Ta4N2AsS (P-6m2)

This crystal was built from Ta4C2AsS (P-6m2) by replacing C by N.

The geometry is from r2SCAN (our DFT code, 500 eV cutoff) under symmetry constraints. Values from the hybrid HSE06 (our DFT code), PBEsol (our DFT code) and the machine-learned potential MACE-MPA-0 follow a separate relaxation.

Computing times, on virtual CPUs of a shared AMD EPYC server
Method | k-points | One run
r2SCAN (our DFT code) | 14×14×4 | 75 s on 1 CPU
PBEsol (our DFT code) | 14×14×4 | 44 s on 1 CPU
r2SCAN+SOC (our DFT code) | 14×14×4 | 2.7 min on 1 CPU
HSE06 (our DFT code) | 11×11×3 | 44 s on 6 CPUs
MACE-MPA-0 | n/a | under 1 s on 1 CPU
One run is the wall time to compute the 8-atom cell from scratch, at fixed geometry with those k-points, plus any analysis of its bands, orbitals and charges, which differs between methods.

The formation energy's elemental references include the S8 molecule. HSE06 tends to make a metal's bands too wide and its moments too large, so a GGA is often nearer to measurement. The density of states is a broadened average over interpolated bands, and can be 20% or more from the value at the Fermi level itself.

The crystal is hexagonal, P-6m2 (No. 187), with a = 3.340 Å, c = 11.433 Å. Its sites are N 2h (1/3, 2/3, 0.2537); S 1b (0, 0, 1/2); As 1e (2/3, 1/3, 0); Ta 2i (2/3, 1/3, 0.3437), 2g (0, 0, 0.1624).

Formation energy (eV/atom): r2SCAN gives −0.712, HSE06 gives −0.684, PBEsol gives −0.768, MACE-MPA-0 gives −0.805
Volume per atom (Å³): r2SCAN gives 13.80, HSE06 gives 13.59, PBEsol gives 13.43, MACE-MPA-0 gives 13.48
Bulk modulus (GPa): PBEsol gives 219, MACE-MPA-0 gives 262
Density of states at E_F (states/eV per atom): r2SCAN gives 0.52, HSE06 gives 0.39, PBEsol gives 0.50
Highest phonon at Γ (cm⁻¹): PBEsol gives 528, MACE-MPA-0 gives 415

It has no band gap in r2SCAN, and the states at the Fermi level are mainly Ta d. It has none in HSE06 either. GAM in the program VASP has no result, as it relaxes the crystal to another structure.

At 0 K, PBEsol finds an imaginary vibration in a supercell of 400 atoms, which may only come from too few k-points, though PBEsol in the program VASP finds no imaginary vibration at the zone centre.